Relaxed structures: HfNbN2

The amount of W in HfNbN2 was varied, by putting it in place of one Nb atom in cells of 36 and 16 atoms. In each cell the atoms and the lattice relaxed.

W substituting for Nb in HfNbN2 (P-6m2), 11.1% W, relaxed in PBE (VASP):
{"group": "R3m", "cell": {"a": 9.121, "c": 16.698}, "sites": [["Hf", "9b", 0.1108, 0.2217, 0.6113], ["Hf", "9b", 0.1109, 0.5555, 0.945], ["Hf", "9b", 0.111, 0.222, 0.9437], ["N", "9b", 0.2175, 0.1088, 0.1912], ["N", "9b", 0.2177, 0.1088, 0.0307], ["N", "9b", 0.2218, 0.4437, 0.5253], ["N", "9b", 0.2219, 0.4438, 0.0302], ["N", "9b", 0.222, 0.444, 0.1922], ["N", "9b", 0.222, 0.444, 0.3637], ["Nb", "3a", 0, 0, 0.4445], ["Nb", "3a", 0, 0, 0.7779], ["Nb", "18c", 0.0005, 0.3326, 0.1111], ["W", "3a", 0, 0, 0.1109]]}

W substituting for Nb in HfNbN2 (P-6m2), 25% W, relaxed in PBE (VASP):
{"group": "P-6m2", "cell": {"a": 6.056, "c": 5.588}, "sites": [["Hf", "1b", 0, 0, 0.5], ["Hf", "3k", 0.0008, 0.5004, 0.5], ["N", "2h", "1/3", "2/3", 0.242], ["N", "6n", 0.338, 0.169, 0.2398], ["Nb", "3j", 0.1668, 0.3336, 0], ["W", "1e", "2/3", "1/3", 0]]}
